CoPtPd2 (I-4m2)

CoPtPd2 was built from CoPtNi2 (I-4m2) by replacing Ni by Pd.

The geometry is from r2SCAN (our DFT code, 500 eV cutoff) under symmetry constraints. Single-point runs followed with the hybrid HSE06 (our DFT code). Values from PBEsol (our DFT code) follow a separate relaxation.

Computing times, on virtual CPUs of a shared AMD EPYC server
Method | k-points | One run
r2SCAN (our DFT code) | 15×15×15 | 4.7 min on 1 CPU
r2SCAN (VASP) | 15×15×15 | not given
PBEsol (our DFT code) | 15×15×15 | 2.2 min on 1 CPU
TM (VASP) | 15×15×15 | not given
r2SCAN (our DFT code, second run) | 15×15×15 | 4.8 min on 2 CPUs
HSE06 (our DFT code) | 12×12×12 | 86 s on 16 CPUs
HSE12 (our DFT code) | 12×12×12 | 90 s on 16 CPUs
PBEsol+DMFT (w2dynamics) | 16×16×16 | not given
One run is the wall time to compute the 4-atom cell from scratch, at fixed geometry with those k-points, plus any analysis of its bands, orbitals and charges, which differs between methods. DMFT's k-points and times are for primitive cells, which can have fewer atoms, and one run covers its bands and all the iterations of its loop.

r2SCAN tends to overstate a metal's moments. The Fermi velocity is from interpolated bands, which at times puts it 10 to 20% too low. HSE06 tends to make a metal's bands too wide and its moments too large, so a GGA is often nearer to measurement. The density of states is a broadened average over interpolated bands, and can be 20% or more from the value at the Fermi level itself. Bulk CoPtPd2 was computed with parallel spins. At its relaxed geometry under PBEsol, the lower of two antiparallel starts ends about 130 meV per magnetic atom higher, and no other order was tried. A review of the runs doubts the density of states from HSE06 (our DFT code) and HSE12 (our DFT code), as the run may have ended in a false, metastable or unconverged electronic or spin state.

data_CoPtPd2
_symmetry_space_group_name_H-M 'I-4m2'
_symmetry_Int_Tables_number 119
_cell_length_a 3.852
_cell_length_b 3.852
_cell_length_c 7.672
_cell_angle_alpha 90
_cell_angle_beta 90
_cell_angle_gamma 90
loop_
_atom_site_label
_atom_site_fract_x
_atom_site_fract_y
_atom_site_fract_z
Co1 0 0 0
Pd1 0 0 0.5
Pd2 0.5 0 0.25
Pt1 0 0.5 0.25

Spin moment per atom (μB): r2SCAN gives 0.76, HSE06 gives 0.80, PBEsol gives 0.72
Volume per atom (Å³): r2SCAN gives 14.23, PBEsol gives 13.81
Density of states at E_F (states/eV per atom): r2SCAN gives 1.05, HSE06 gives 0.67, PBEsol gives 1.16
Mean Fermi velocity (10⁵ m/s): r2SCAN gives 2.8, PBEsol gives 3.1

It has no band gap in r2SCAN, and the states at the Fermi level are mainly Pd d and Co d. It has none in HSE06 or HSE12 either. In VASP, r2SCAN gives a mean Fermi velocity of 3.5 × 10⁵ m/s. Dynamical mean-field theory (PBEsol+DMFT in w2dynamics; U = 7.3 eV and J = 0.88 eV on Co d; U = 5.1 eV and J = 0.7 eV on Pd d) describes the paramagnet at 600 K. Such results depend on U and J. The paramagnet is a bad metal, in which d electrons of Co scatter too strongly to form quasiparticles, so it has no mass enhancement. It has unscreened d moments of up to 1.9 μB.

At 0 K, the machine-learned potential PET-OMat-S finds no imaginary vibration in a supercell of 32 atoms.